Trigonal LaBiFe2O6 from first principles

The starting structure is that of LaAlO3 (R-3c), with half of the La replaced by Bi and Al replaced by Fe in one ordered arrangement.

Method
GPAW relaxed the cell in PBEsol, with GPAW's PBE PAW data sets, plane waves to 800 eV, Gaussian smearing of 0.1 eV. That geometry also served for LDA (VASP). A copy was also relaxed with the machine-learned potential MACE-MPA-0.

Computing times, on virtual CPUs of a shared server
Method | k-points | One run
PBEsol (GPAW) | 7×7×7 | 3.2 min on 8 CPUs
LDA (VASP) | 7×7×7 | not given
MACE-MPA-0 | n/a | under 1 s on 1 CPU
One run is the wall time to compute the 10-atom cell from scratch, at fixed geometry with those k-points, plus any analysis of its bands, orbitals and charges, which differs between methods.

A machine-learned potential finds that this structure, once disturbed, distorts and gains at least 25 meV per atom. The density of states is a broadened average over interpolated bands, and can be 20% or more from the value at the Fermi level itself. PBEsol often misses the gap of magnetic compounds like this one. Bulk LaBiFe2O6 was computed with parallel spins. At its relaxed geometry under PBEsol, one antiparallel start ends about 170 meV per magnetic atom higher, and no other order was tried.

Structure
{"space_group": "R32 (No. 155, hexagonal axes)", "abc_angstrom": [5.48, 5.48, 13.033], "angles": [90, 90, 120], "sites": [["O", "9d", 0, 0.4431, 0], ["O", "9e", 0, 0.5685, 0.5], ["Fe", "6c", 0, 0, 0.2506], ["La", "3a", 0, 0, 0], ["Bi", "3b", 0, 0, 0.5]]}

Stability
At 0 K, MACE-MPA-0 finds it unstable, with imaginary vibration at the zone centre (down to 111i cm⁻¹).

Properties
Property | Method and value
Formation energy (eV/atom) | PBEsol gives −1.823
Spin moment per atom (μB) | PBEsol gives 0.61, LDA gives 0.55
Volume per atom (Å³) | PBEsol gives 11.30, MACE-MPA-0 gives 12.50
Density of states at E_F (states/eV per atom) | PBEsol gives 0.54, LDA gives 0.68

It has no band gap in PBEsol, and the states at the Fermi level are mainly Fe d.

Experiment
A sample of this composition has been made, with a cell that fits Pnma (Triyono et al., 2020).